FeCoPd4Si10 (C2/m)

This crystal was modelled from CoPd2Ni5 (Immm) by replacing 50% of the Co by Fe in an ordered pattern, then replacing Ni by Si.

We optimised the atoms and lattice with plane-wave PBEsol, keeping the symmetry. We then ran the hybrid HSE06 on the result. For comparison we relaxed it with the machine-learned potential PET-OMat-S and r2SCAN.

Computing times, on virtual CPUs of a shared AMD EPYC server
Method | k-points | One run
PBEsol | 7×6×6 | 90 s on 2 CPUs
r2SCAN | 7×6×6 | 93 s on 2 CPUs
HSE06 | 7×6×6 | 90 s on 16 CPUs
HSE12s | 7×6×6 | 1.9 min on 16 CPUs
PET-OMat-S | n/a | under 1 s on 1 CPU
PBEsol+DMFT (w2dynamics) | 8×8×8 | not given
One run is the wall time to compute the 16-atom cell from scratch, at fixed geometry with those k-points, plus any analysis of its bands, orbitals and charges, which differs between methods. DMFT's k-points and times are for primitive cells, which can have fewer atoms, and one run covers its bands and all the iterations of its loop.

A machine-learned potential finds that this structure, once disturbed, distorts and gains at least 52 meV per atom. HSE06 tends to make a metal's bands too wide and its moments too large, so a GGA is often nearer to measurement. The density of states is a broadened average over interpolated bands, and can be 20% or more from the value at the Fermi level itself. The spins were started parallel, and another order may lie lower.

Property | Method and value
Formation energy (eV/atom) | PBEsol gives −0.218, PET-OMat-S gives −0.126
Spin moment per atom (μB) | PBEsol gives 0.02, HSE06 gives 0.20, r2SCAN gives 0.08
Volume per atom (Å³) | PBEsol gives 12.91, PET-OMat-S gives 13.42
Bulk modulus (GPa) | PET-OMat-S gives 142
Density of states within 0.4 eV of E_F (states/eV per atom) | PBEsol gives 0.46, HSE06 gives 0.29, r2SCAN gives 0.40

It has no band gap in PBEsol. It has none in HSE06 or HSE12s either. Dynamical mean-field theory (PBEsol+DMFT in w2dynamics; U = 7.3 eV and J = 0.88 eV on Co d; U = 6.6 eV and J = 0.82 eV on Fe d; U = 5.1 eV and J = 0.7 eV on Pd d) describes the paramagnet at 600 K. Such results depend on U and J. The paramagnet is a Fermi liquid. It has a mass enhancement of 1.2 and no large unscreened d moment.

At 0 K, PET-OMat-S finds it unstable, with imaginary vibration at the zone centre (down to 87i cm⁻¹).

The crystal is monoclinic, C2/m (No. 12), with a = 5.674 Å, b = 14.885 Å, c = 5.639 Å, β = 119.8°. Its sites are Fe 2a (0, 0, 0); Co 2c (0, 0, 1/2); Si 4i (0.498, 0, 0.249), 8j (0.244, 0.1153, 0.372), 8j (0.255, 0.3848, 0.127); Pd 8j (0.500, 0.2337, 0.250).